Relaxed structures: NbCr2

One point defect at a time was put into NbCr2: Cr vacancy; Nb-on-Cr antisite; Nb vacancy. The perfect cell has 24 atoms. Its lattice was held, and the atoms relaxed.

A neutral Nb-on-Cr antisite in NbCr2 (Fd-3m), 24-atom cell, relaxed in PBE (VASP):
{"group": "R-3m", "cell": {"a": 9.814, "c": 12.019}, "sites": [["Cr", "9d", 0, 0.5, 0.5], ["Cr", "18f", 0, 0.2491, 0], ["Cr", "18h", 0.0856, 0.1712, 0.6726], ["Nb", "3b", 0, 0, 0.5], ["Nb", "6c", 0, 0, 0.1226], ["Nb", "18h", 0.0038, 0.5019, 0.8752]]}
